Relaxed structures: Ta3W2Mo3

Biaxial strain was applied to Ta3W2Mo3 in the (010) plane. Positive strain is tensile. Indices refer to the conventional cell of the ordered crystal (Imm2). The atoms and the rest of the lattice relaxed, so that the only stress is the imposed one.

Ta3W2Mo3 (Imm2), relaxed in PBEsol (VASP):
{"group": "Imm2", "cell": {"a": 3.182, "b": 4.529, "c": 17.993}, "sites": [["Mo", "2a", 0, 0, 0.0035], ["Mo", "2a", 0, 0, 0.2471], ["Mo", "2b", 0, 0.5, 0.6255], ["Ta", "2a", 0, 0, 0.5024], ["Ta", "2b", 0, 0.5, 0.3755], ["Ta", "2b", 0, 0.5, 0.8711], ["W", "2a", 0, 0, 0.7474], ["W", "2b", 0, 0.5, 0.1276]]}

Ta3W2Mo3 (Imm2), -0.5% biaxial strain in the (010) plane, relaxed in r2SCAN (VASP):
{"group": "Imm2", "cell": {"a": 3.186, "b": 4.592, "c": 18.003}, "sites": [["Mo", "2a", 0, 0, 0.0036], ["Mo", "2a", 0, 0, 0.2469], ["Mo", "2b", 0, 0.5, 0.6254], ["Ta", "2a", 0, 0, 0.5024], ["Ta", "2b", 0, 0.5, 0.3757], ["Ta", "2b", 0, 0.5, 0.8707], ["W", "2a", 0, 0, 0.7475], ["W", "2b", 0, 0.5, 0.1278]]}

Ta3W2Mo3 (Imm2), -0.5% biaxial strain in the (010) plane, relaxed in PBEsol (VASP):
{"group": "Imm2", "cell": {"a": 3.166, "b": 4.552, "c": 17.904}, "sites": [["Mo", "2a", 0, 0, 0.6255], ["Mo", "2b", 0, 0.5, 0.0034], ["Mo", "2b", 0, 0.5, 0.247], ["Ta", "2a", 0, 0, 0.3756], ["Ta", "2a", 0, 0, 0.8711], ["Ta", "2b", 0, 0.5, 0.5024], ["W", "2a", 0, 0, 0.1275], ["W", "2b", 0, 0.5, 0.7475]]}

Ta3W2Mo3 (Imm2), +0.5% biaxial strain in the (010) plane, relaxed in r2SCAN (VASP):
{"group": "Imm2", "cell": {"a": 3.218, "b": 4.544, "c": 18.184}, "sites": [["Mo", "2a", 0, 0, 0.6255], ["Mo", "2b", 0, 0.5, 0.0036], ["Mo", "2b", 0, 0.5, 0.247], ["Ta", "2a", 0, 0, 0.3755], ["Ta", "2a", 0, 0, 0.8708], ["Ta", "2b", 0, 0.5, 0.5026], ["W", "2a", 0, 0, 0.1279], ["W", "2b", 0, 0.5, 0.7472]]}

Ta3W2Mo3 (Imm2), +0.5% biaxial strain in the (010) plane, relaxed in PBEsol (VASP):
{"group": "Imm2", "cell": {"a": 3.197, "b": 4.508, "c": 18.084}, "sites": [["Mo", "2a", 0, 0, 0.0035], ["Mo", "2a", 0, 0, 0.2471], ["Mo", "2b", 0, 0.5, 0.6255], ["Ta", "2a", 0, 0, 0.5025], ["Ta", "2b", 0, 0.5, 0.3754], ["Ta", "2b", 0, 0.5, 0.8711], ["W", "2a", 0, 0, 0.7473], ["W", "2b", 0, 0.5, 0.1276]]}

Ta3W2Mo3 (Imm2), +1% biaxial strain in the (010) plane, relaxed in r2SCAN (VASP):
{"group": "Imm2", "cell": {"a": 3.234, "b": 4.522, "c": 18.275}, "sites": [["Mo", "2a", 0, 0, 0.0036], ["Mo", "2a", 0, 0, 0.2471], ["Mo", "2b", 0, 0.5, 0.6255], ["Ta", "2a", 0, 0, 0.5026], ["Ta", "2b", 0, 0.5, 0.3754], ["Ta", "2b", 0, 0.5, 0.8708], ["W", "2a", 0, 0, 0.7471], ["W", "2b", 0, 0.5, 0.1279]]}

Ta3W2Mo3 (Imm2), +1% biaxial strain in the (010) plane, relaxed in PBEsol (VASP):
{"group": "Imm2", "cell": {"a": 3.213, "b": 4.486, "c": 18.173}, "sites": [["Mo", "2a", 0, 0, 0.6256], ["Mo", "2b", 0, 0.5, 0.0035], ["Mo", "2b", 0, 0.5, 0.2472], ["Ta", "2a", 0, 0, 0.3753], ["Ta", "2a", 0, 0, 0.8712], ["Ta", "2b", 0, 0.5, 0.5026], ["W", "2a", 0, 0, 0.1276], ["W", "2b", 0, 0.5, 0.7472]]}

Ta3W2Mo3 (Imm2), +1% biaxial strain in the (010) plane, other dimensions held, relaxed in r2SCAN (VASP):
{"group": "Imm2", "cell": {"a": 3.234, "b": 4.567, "c": 18.275}, "sites": [["Mo", "2a", 0, 0, 0.0037], ["Mo", "2a", 0, 0, 0.247], ["Mo", "2b", 0, 0.5, 0.6255], ["Ta", "2a", 0, 0, 0.5027], ["Ta", "2b", 0, 0.5, 0.3754], ["Ta", "2b", 0, 0.5, 0.8707], ["W", "2a", 0, 0, 0.7471], ["W", "2b", 0, 0.5, 0.128]]}

Ta3W2Mo3 (Imm2), +1% biaxial strain in the (010) plane, other dimensions held, relaxed in PBEsol (VASP):
{"group": "Imm2", "cell": {"a": 3.213, "b": 4.529, "c": 18.173}, "sites": [["Mo", "2a", 0, 0, 0.6256], ["Mo", "2b", 0, 0.5, 0.0036], ["Mo", "2b", 0, 0.5, 0.2471], ["Ta", "2a", 0, 0, 0.3753], ["Ta", "2a", 0, 0, 0.871], ["Ta", "2b", 0, 0.5, 0.5026], ["W", "2a", 0, 0, 0.1277], ["W", "2b", 0, 0.5, 0.7472]]}
